Al2CuInO5 (P3m1)

Al2CuInO5 was derived from Sc2CuGaO5 (P3m1; itself made from Ge2Sb2Te5 by substitution) by replacing Ga by In, then replacing Sc by Al.

We optimised the atoms and lattice with plane-wave r2SCAN+rVV10 in VASP, keeping the symmetry. For comparison we relaxed it with rev-vdW-DF2 (VASP).

Computing times, on virtual CPUs of a shared AMD EPYC server
Method | k-points | One run
r2SCAN+rVV10 (VASP) | 11×11×3 | 5.8 min on 4 CPUs
rev-vdW-DF2 (VASP) | 11×11×3 | 3 min on 2 CPUs
revTPSS (VASP) | 11×11×3 | 38 min on 2 CPUs
TASK (VASP) | 11×11×3 | 32 min on 2 CPUs
HSE06 (VASP) | 6×6×2 | 19 min on 16 CPUs
One run is the wall time to compute the 9-atom cell from scratch, at fixed geometry with those k-points, plus any analysis of its bands, orbitals and charges, which differs between methods.

A machine-learned potential finds that this structure, once disturbed, distorts and gains at least 288 meV per atom. Optical values are for the mean permittivity over polarisations, from direct transitions, broadened by 0.1 eV or more, and lack excitons, local fields and phonons. They have a k-mesh of their own (16×16×4), which can leave them a few per cent off. In tests on transparent crystals, the index at 589 nm was typically 11% too high in PBEsol and 6% too high in r2SCAN. Where d or f shells are partly filled, semilocal DFT can put their empty levels several eV too low, or make an insulator a metal, and the spectrum is then far off. In tests on known crystals, the index and extinction at 193 nm were typically 0.1 off, and at times 0.6. The density of states is a broadened average over interpolated bands, and can be 20% or more from the value at the Fermi level itself. The spins were started parallel, and another order may lie lower. A review of the runs doubts the spin moment per atom from HSE06 (VASP), as the k-mesh, or the interpolation on it, may be too coarse.

Formation energy (eV/atom): r2SCAN+rVV10 gives −2.107, rev-vdW-DF2 gives −2.002
Spin moment per atom (μB): r2SCAN+rVV10 gives 0.01, rev-vdW-DF2 gives 0.01
Volume per atom (Å³): r2SCAN+rVV10 gives 10.45, rev-vdW-DF2 gives 10.73
Reflectance at 589 nm (%): r2SCAN+rVV10 gives 14.1, rev-vdW-DF2 gives 16.8
Refractive index at 589 nm: r2SCAN+rVV10 gives 2.05, rev-vdW-DF2 gives 2.17
Extinction coefficient at 193 nm: r2SCAN+rVV10 gives 0.41, rev-vdW-DF2 gives 0.80
Density of states at E_F (states/eV per atom): r2SCAN+rVV10 gives 0.41, rev-vdW-DF2 gives 0.57

It has no band gap in r2SCAN+rVV10, and the states at the Fermi level are mainly Cu d.

The crystal is trigonal (P3m1). Its primitive cell in POSCAR format:
Al2CuInO5
1.0
2.9885 0 0
-1.4943 2.5881 0
0 0 12.1599
O Al Cu In
5 2 1 1
Direct
0 0 0.0099
0.6667 0.3333 0.7641
0.3333 0.6667 0.2334
0.3333 0.6667 0.6058
0.6667 0.3333 0.3941
0 0 0.6646
0 0 0.3518
0.3333 0.6667 0.8671
0.6667 0.3333 0.1092